Relaxed structures: KLi4NbO5

In KLi4NbO5, one Nb atom in 4 was replaced by Mo or W. All runs used one cell of 44 atoms, in which the atoms and the lattice relaxed.

KLi4NbO5 (P-1), relaxed in PBEsol:
{"group": "P-1", "cell": {"a": 5.758, "b": 5.886, "c": 8.184, "alpha": 88.0, "beta": 79.02, "gamma": 60.94}, "sites": [["K", "2i", 0.3805, 0.7711, 0.4223], ["Li", "2i", 0.0923, 0.604, 0.8951], ["Li", "2i", 0.1146, 0.3348, 0.3868], ["Li", "2i", 0.3413, 0.9988, 0.1213], ["Li", "2i", 0.4025, 0.391, 0.0875], ["Nb", "2i", 0.1431, 0.0618, 0.804], ["O", "2i", 0.0223, 0.8411, 0.7203], ["O", "2i", 0.0715, 0.2929, 0.6345], ["O", "2i", 0.2204, 0.7669, 0.03], ["O", "2i", 0.2588, 0.245, 0.9487], ["O", "2i", 0.48, 0.1787, 0.2762]]}

KLi4NbO5 (P-1), relaxed in r2SCAN+rVV10:
{"group": "P-1", "cell": {"a": 5.764, "b": 5.86, "c": 8.158, "alpha": 88.36, "beta": 78.99, "gamma": 60.72}, "sites": [["K", "2i", 0.388, 0.7592, 0.4148], ["Li", "2i", 0.0921, 0.6025, 0.8961], ["Li", "2i", 0.114, 0.336, 0.3879], ["Li", "2i", 0.3398, 0.0022, 0.1218], ["Li", "2i", 0.4024, 0.3921, 0.0855], ["Nb", "2i", 0.1455, 0.058, 0.8016], ["O", "2i", 0.0258, 0.8343, 0.7197], ["O", "2i", 0.0752, 0.2888, 0.6322], ["O", "2i", 0.2205, 0.7659, 0.0318], ["O", "2i", 0.2602, 0.2438, 0.9476], ["O", "2i", 0.4765, 0.1871, 0.2765]]}

Mo substituting for Nb in KLi4NbO5 (P-1), 1 in 4, spin-polarized, relaxed in PBEsol:
44
Lattice="-2.8874 5.1411 0.0122 4.1944 0.5897 -8.0182 -8.6113 -5.1485 -0.0158" pbc="T T T"
O -6.654 -0.644 -7.782
O -0.901 -0.678 -7.699
O -3.658 -0.713 -7.602
O -0.798 4.43 -7.598
Li -3.726 2.518 -7.325
Li 2.016 2.535 -7.321
Li -3.657 -2.592 -7.206
Li -0.8 2.55 -7.194
Li 0.578 0.507 -7.055
Li -5.151 0.498 -7.047
Nb -2.246 0.139 -6.43
Nb 0.613 5.289 -6.434
O -6.55 1.249 -5.781
O -0.808 1.262 -5.77
O 2.131 1.336 -5.817
O -3.611 1.354 -5.809
O -7.973 -1.129 -5.082
O -2.261 -1.111 -5.043
Li -5.094 2.115 -4.967
Li 0.659 2.088 -4.922
K -5.104 -0.826 -4.605
K -2.25 4.294 -4.648
K -5.104 -3.74 -3.399
K -2.149 1.455 -3.364
Li -7.932 -1.513 -3.093
Li -2.253 -1.438 -3.104
O -5.091 1.734 -2.944
O 0.686 1.697 -2.939
O -9.44 -0.788 -2.222
O -6.471 -0.666 -2.23
O -3.726 -0.733 -2.188
O -0.757 -0.681 -2.249
Nb -7.911 -4.731 -1.593
Mo -5.065 0.527 -1.627
Li -7.874 0.053 -0.977
Li -2.157 0.064 -0.978
Li -6.471 -1.969 -0.834
Li -3.652 3.165 -0.823
Li -9.309 -1.973 -0.706
Li -3.597 -1.929 -0.695
O -6.499 -3.869 -0.434
O -3.642 1.274 -0.427
O -6.39 1.194 -0.263
O -0.647 1.208 -0.253

Mo substituting for Nb in KLi4NbO5 (P-1), 1 in 4, spin-polarized, relaxed in r2SCAN+rVV10:
44
Lattice="-2.8902 5.103 -0.0155 4.2029 0.631 -7.9898 -8.6221 -5.1118 0.0169" pbc="T T T"
O -6.658 -0.603 -7.725
O -3.661 -0.658 -7.557
O -0.898 -0.633 -7.646
O -0.799 4.447 -7.581
Li -3.727 2.548 -7.319
Li 2.023 2.566 -7.322
Li -3.653 -2.522 -7.168
Li -0.793 2.58 -7.191
Li -5.153 0.553 -7.014
Li 0.583 0.564 -7.025
Nb -2.245 0.195 -6.383
Nb 0.618 5.309 -6.415
O -6.554 1.311 -5.755
O -0.807 1.327 -5.75
O -3.606 1.423 -5.786
O 2.147 1.412 -5.795
O -7.988 -1.067 -5.031
O -2.264 -1.052 -4.999
Li -5.093 2.134 -4.943
Li 0.664 2.108 -4.903
K -2.257 4.222 -4.722
K -5.12 -0.867 -4.648
K -5.098 -3.632 -3.295
K -2.149 1.527 -3.284
Li -7.945 -1.491 -3.078
Li -2.255 -1.418 -3.089
O -5.087 1.713 -2.962
O 0.692 1.678 -2.954
O -9.457 -0.817 -2.208
O -3.737 -0.771 -2.178
O -6.478 -0.691 -2.222
O -0.756 -0.705 -2.238
Nb -7.921 -4.707 -1.577
Mo -5.07 0.511 -1.644
Li -7.883 0.038 -0.975
Li -2.164 0.046 -0.978
Li -6.482 -1.959 -0.808
Li -3.659 3.138 -0.824
Li -9.32 -1.962 -0.674
Li -3.604 -1.923 -0.663
O -6.504 -3.845 -0.415
O -3.641 1.261 -0.441
O -6.4 1.196 -0.287
O -0.648 1.208 -0.275

W substituting for Nb in KLi4NbO5 (P-1), 1 in 4, spin-polarized, relaxed in PBEsol:
44
Lattice="-2.9081 5.1502 0.0448 4.2329 0.5447 -8.0157 -8.6041 -5.119 0.0025" pbc="T T T"
O -0.868 -0.605 -7.844
O -6.632 -0.657 -7.735
O -3.634 -0.716 -7.601
O -0.784 4.399 -7.579
Li 2.046 2.504 -7.283
Li -3.718 2.56 -7.27
Li -3.624 -2.588 -7.141
Li -0.792 2.542 -7.14
Li -5.141 0.492 -6.996
Li 0.644 0.458 -7.017
Nb -2.236 0.161 -6.442
Nb 0.625 5.254 -6.402
O -0.759 1.212 -5.767
O -3.586 1.326 -5.762
O 2.161 1.282 -5.797
O -6.53 1.226 -5.724
O -2.184 -1.166 -5.126
O -7.96 -1.147 -5.045
Li 0.69 2.05 -4.886
Li -5.07 2.064 -4.844
K -2.252 4.289 -4.56
K -5.063 -0.771 -4.546
K -4.964 -3.696 -3.382
K -2.248 1.381 -3.364
Li -7.968 -1.468 -3.076
Li -2.195 -1.531 -3.102
O -7.918 -3.379 -2.896
O -5.063 1.691 -2.864
O -3.645 -0.703 -2.265
O -9.422 -0.69 -2.166
O -0.73 -0.671 -2.248
O -6.479 -0.637 -2.19
Nb -7.906 -4.681 -1.56
W -5.056 0.374 -1.465
Li -2.143 0.058 -0.987
Li -7.932 0.129 -0.928
Li -6.541 -1.975 -0.827
Li -3.549 -1.969 -0.774
Li -3.678 3.157 -0.822
Li -9.328 -1.931 -0.682
O -6.513 -3.824 -0.374
O -3.683 1.265 -0.379
O -0.667 1.214 -0.236
O -6.451 1.27 -0.21
